Computed properties of K3RbCr2O8 (P-3m1)

This crystal was modelled from K3NaCr2O8 (P-3m1) by replacing Na by Rb.

How was it computed?
We optimised the atoms and lattice with plane-wave PBE in VASP, keeping the symmetry. We then ran the hybrid HSE06 (VASP) and PBE+U (GPAW; U = 3.7 eV on Cr 3d, U = 5.0 eV on Cu 3d) on the result.

Computing times, on virtual CPUs of a shared server
Method | k-points | One run
PBE (VASP) | 5×5×3 | not given
PBE+U (GPAW) | 5×5×3 | 5.7 min on 2 CPUs
r2SCAN (GPAW) | 5×5×3 | 14 min on 4 CPUs
HSE06 (VASP) | 3×3×2 | not given
One run is the wall time to compute the 14-atom cell from scratch, at fixed geometry with those k-points, plus any analysis of its bands, orbitals and charges, which differs between methods.

A machine-learned potential finds that this structure, once disturbed, distorts and gains at least 27 meV per atom. The properties listed below are for a state without spin. Of similar compositions that were left so, about one in seven turned out to have a magnetic state that lies lower, so the missing moment may come from the set-up.

Where are the atoms?
The crystal is trigonal (P-3m1). Its primitive cell in POSCAR format:
K3RbCr2O8
1.0
6.0838 0 0
-3.0419 5.2687 0
0 0 8.6763
O Rb K Cr
8 1 3 2
Direct
0.369 0.1845 0.7682
0.8155 0.1845 0.7682
0.8155 0.631 0.7682
0.1845 0.8155 0.2318
0.631 0.8155 0.2318
0.1845 0.369 0.2318
0.3333 0.6667 0.4854
0.6667 0.3333 0.5146
0 0 0
0 0 0.5
0.6667 0.3333 0.2214
0.3333 0.6667 0.7786
0.6667 0.3333 0.7039
0.3333 0.6667 0.2961

Rb has 6 O at 2.80 Å; Cr has 4 O at 1.64 to 1.66 Å.

What does the calculation predict?
Property | Method and value
Band gap (eV) | PBE gives 2.93, HSE06 gives 4.37, PBE+U gives 3.20
Formation energy (eV/atom) | PBE gives −2.004
Volume per atom (Å³) | PBE gives 19.86
Harmonic-mean electron mass (m_e) | PBE gives 4.000, PBE+U gives 4.161
Highest TO phonon at Γ (cm⁻¹) | PBE gives 948

In PBE the gap is indirect; the valence edge is mainly O p; the conduction edge is mainly Cr d and O p.

What is known of its stability?
At 0 K, PBE finds it unstable, with imaginary vibration at the zone centre (down to 61i cm⁻¹).